Tetragonal CdCoS2 from first principles

This crystal was modelled from MnCoS2 (P-4m2) by replacing Mn by Cd.

Structure relaxed by r2SCAN+rVV10 in our DFT code. Also run on that structure: the hybrid HSE06 (our DFT code) and LAK (VASP). Relaxed separately: rVV10 (our DFT code).

Computing times, on virtual CPUs of a shared AMD EPYC server
Method | k-points | One run
r2SCAN+rVV10 (our DFT code) | 10×10×7 | 1.7 min on 1 CPU
r2SCAN+rVV10 (VASP) | 10×10×7 | not given
rVV10 (our DFT code) | 10×10×7 | 68 s on 1 CPU
r2SCAN+SOC (VASP) | 10×10×7 | not given
LAK (VASP) | 10×10×7 | not given
HSE06 (our DFT code) | 10×10×7 | 2.8 min on 8 CPUs
RPA@PBEsol (VASP) | n/a | not given
PBEsol+DMFT (w2dynamics) | 12×12×12 | not given
One run is the wall time to compute the 4-atom cell from scratch, at fixed geometry with those k-points, plus any analysis of its bands, orbitals and charges, which differs between methods. The RPA's time for a cell covers about twenty starts of its program, on the primitive cell and several k-meshes, which count as one run. DMFT's k-points and times are for primitive cells, which can have fewer atoms, and one run covers its bands and all the iterations of its loop.

The cell's proportions changed by 32% as it relaxed. A machine-learned potential finds that this structure, once disturbed, distorts and gains at least 303 meV per atom. The formation energy's elemental references include the S8 molecule. Bulk CdCoS2 was computed with parallel spins. At its relaxed geometry under rVV10, the lower of two antiparallel starts ends about 110 meV per magnetic atom lower, so the moment, gap and stability given are not the ground state's.

The crystal is tetragonal (P-4m2). Its primitive cell in POSCAR format:
CdCoS2
1.0
4.346 0 0
0 4.346 0
0 0 4.2554
S Cd Co
2 1 1
Direct
0 0.5 0.2877
0.5 0 0.7123
0.5 0.5 0
0 0 0

Cd has 4 S at 2.49 Å; Co has 4 S at 2.49 Å.

At 0 K, r2SCAN+rVV10 finds no imaginary vibration at the zone centre. The RPA's numerical error is about 5 meV per atom in a crystal with a clear gap and 15 in one without (40 in a magnetic metal), or at times three times that, so it doesn't resolve smaller differences. Its formation energies count from magnetic elements whose own energies can be 0.1 to 0.2 eV per atom off. In RPA@PBEsol (VASP), at the r2SCAN+rVV10 geometry and so with some strain energy, this crystal's formation energy from the elements is −0.273 eV/atom.

Property | r2SCAN+rVV10 | HSE06 | rVV10 | LAK
Band gap (eV) | 0.79 | 2.08 | 0.09 | 1.02
Formation energy (eV/atom) | −0.351 | n/a | −0.142 | n/a
Spin moment per atom (μB) | 0.75 | 0.75 | 0.75 | 0.74
Volume per atom (Å³) | 20.09 | n/a | 21.14 | n/a
Bulk modulus (GPa) | n/a | n/a | 31 | n/a
Harmonic-mean electron mass (m_e) | 0.947 | 0.795 | n/a | 1.051

In r2SCAN+rVV10 the valence edge is mainly S p; the conduction edge is mainly Co d. Dynamical mean-field theory (PBEsol+DMFT in w2dynamics; U = 7.3 eV and J = 0.88 eV on Co d; a static U of 3 eV on S p) describes the paramagnet at 600 K. Such results depend on U and J, and a gap is typically 0.6 eV off. The paramagnet is an insulator, whose gap is set by a wide band with few states. It has a gap of about 1.6 eV and unscreened d moments of up to 2.9 μB.